Relaxed structures: Ba4SbSe2Br

In Ba4SbSe2Br, a fraction x of the Ba atoms was replaced by Pb. Every composition used one cell of 8 atoms with 4 of these sites, and the atoms and the lattice relaxed.

Ba4SbSe2Br (I4/mmm), relaxed in HSE06 (our DFT code):
{"group": "I4/mmm", "cell": {"a": 6.783, "c": 13.639}, "sites": [["Ba", "4c", 0, 0.5, 0], ["Ba", "4e", 0, 0, 0.2445], ["Br", "2b", 0, 0, 0.5], ["Sb", "2a", 0, 0, 0], ["Se", "4d", 0, 0.5, 0.25]]}

Ba4SbSe2Br (I4/mmm), relaxed in HISS (our DFT code):
{"group": "I4/mmm", "cell": {"a": 6.772, "c": 13.61}, "sites": [["Ba", "4c", 0, 0.5, 0], ["Ba", "4e", 0, 0, 0.2449], ["Br", "2b", 0, 0, 0.5], ["Sb", "2a", 0, 0, 0], ["Se", "4d", 0, 0.5, 0.25]]}

Ba4SbSe2Br (I4/mmm), relaxed in optB88-vdW (CP2K):
{"group": "I4/mmm", "cell": {"a": 6.824, "c": 13.695}, "sites": [["Ba", "4c", 0, 0.5, 0], ["Ba", "4e", 0, 0, 0.2449], ["Br", "2b", 0, 0, 0.5], ["Sb", "2a", 0, 0, 0], ["Se", "4d", 0, 0.5, 0.25]]}

Ba3PbSbSe2Br (Immm), unstable to distortion according to a learned potential, relaxed in PBEsol (our DFT code):
{"group": "Immm", "cell": {"a": 6.456, "b": 6.688, "c": 13.25}, "sites": [["Ba", "2d", 0, 0.5, 0], ["Ba", "4i", 0, 0, 0.2489], ["Br", "2c", 0, 0, 0.5], ["Pb", "2b", 0, 0.5, 0.5], ["Sb", "2a", 0, 0, 0], ["Se", "4j", 0, 0.5, 0.2527]]}

Ba3PbSbSe2Br (Immm), unstable to distortion according to a learned potential, relaxed in HSE06 (our DFT code):
{"group": "Immm", "cell": {"a": 6.552, "b": 6.781, "c": 13.451}, "sites": [["Ba", "2d", 0, 0.5, 0], ["Ba", "4i", 0, 0, 0.2472], ["Br", "2c", 0, 0, 0.5], ["Pb", "2b", 0, 0.5, 0.5], ["Sb", "2a", 0, 0, 0], ["Se", "4j", 0, 0.5, 0.2542]]}

Ba2Pb2SbSe2Br (I4/mmm), unstable to distortion according to a learned potential, relaxed in PBEsol (our DFT code):
{"group": "I4/mmm", "cell": {"a": 6.533, "c": 12.923}, "sites": [["Ba", "4c", 0, 0.5, 0], ["Br", "2b", 0, 0, 0.5], ["Pb", "4e", 0, 0, 0.2295], ["Sb", "2a", 0, 0, 0], ["Se", "4d", 0, 0.5, 0.25]]}

Ba2Pb2SbSe2Br (I4/mmm), unstable to distortion according to a learned potential, relaxed in HSE06 (our DFT code):
{"group": "I4/mmm", "cell": {"a": 6.634, "c": 13.084}, "sites": [["Ba", "4c", 0, 0.5, 0], ["Br", "2b", 0, 0, 0.5], ["Pb", "4e", 0, 0, 0.2276], ["Sb", "2a", 0, 0, 0], ["Se", "4d", 0, 0.5, 0.25]]}

Ba2Pb2SbSe2Br (I4/mmm), unstable to distortion according to a learned potential, relaxed in HISS (our DFT code):
{"group": "I4/mmm", "cell": {"a": 6.617, "c": 13.033}, "sites": [["Ba", "4c", 0, 0.5, 0], ["Br", "2b", 0, 0, 0.5], ["Pb", "4e", 0, 0, 0.2276], ["Sb", "2a", 0, 0, 0], ["Se", "4d", 0, 0.5, 0.25]]}

Ba2Pb2SbSe2Br (I4/mmm), unstable to distortion according to a learned potential, relaxed in optB88-vdW (CP2K):
{"group": "I4/mmm", "cell": {"a": 6.706, "c": 13.229}, "sites": [["Ba", "4c", 0, 0.5, 0], ["Br", "2b", 0, 0, 0.5], ["Pb", "4e", 0, 0, 0.2294], ["Sb", "2a", 0, 0, 0], ["Se", "4d", 0, 0.5, 0.25]]}

BaPb3SbSe2Br (Immm), unstable to distortion according to a learned potential, relaxed in PBEsol (our DFT code):
{"group": "Immm", "cell": {"a": 6.299, "b": 6.503, "c": 12.689}, "sites": [["Ba", "2d", 0, 0.5, 0], ["Br", "2c", 0, 0, 0.5], ["Pb", "2b", 0, 0.5, 0.5], ["Pb", "4i", 0, 0, 0.2345], ["Sb", "2a", 0, 0, 0], ["Se", "4j", 0, 0.5, 0.2575]]}

BaPb3SbSe2Br (Immm), unstable to distortion according to a learned potential, relaxed in HSE06 (our DFT code):
{"group": "Immm", "cell": {"a": 6.376, "b": 6.603, "c": 12.857}, "sites": [["Ba", "2d", 0, 0.5, 0], ["Br", "2c", 0, 0, 0.5], ["Pb", "2b", 0, 0.5, 0.5], ["Pb", "4i", 0, 0, 0.2323], ["Sb", "2a", 0, 0, 0], ["Se", "4j", 0, 0.5, 0.2578]]}

Pb4SbSe2Br (I4/mmm), unstable to distortion according to a learned potential, relaxed in PBEsol (our DFT code):
{"group": "I4/mmm", "cell": {"a": 6.228, "c": 12.491}, "sites": [["Br", "2b", 0, 0, 0.5], ["Pb", "4c", 0, 0.5, 0], ["Pb", "4e", 0, 0, 0.2404], ["Sb", "2a", 0, 0, 0], ["Se", "4d", 0, 0.5, 0.25]]}

Pb4SbSe2Br (I4/mmm), unstable to distortion according to a learned potential, relaxed in HSE06 (our DFT code):
{"group": "I4/mmm", "cell": {"a": 6.317, "c": 12.645}, "sites": [["Br", "2b", 0, 0, 0.5], ["Pb", "4c", 0, 0.5, 0], ["Pb", "4e", 0, 0, 0.2373], ["Sb", "2a", 0, 0, 0], ["Se", "4d", 0, 0.5, 0.25]]}

Pb4SbSe2Br (I4/mmm), unstable to distortion according to a learned potential, relaxed in HISS (our DFT code):
{"group": "I4/mmm", "cell": {"a": 6.287, "c": 12.606}, "sites": [["Br", "2b", 0, 0, 0.5], ["Pb", "4c", 0, 0.5, 0], ["Pb", "4e", 0, 0, 0.2378], ["Sb", "2a", 0, 0, 0], ["Se", "4d", 0, 0.5, 0.25]]}
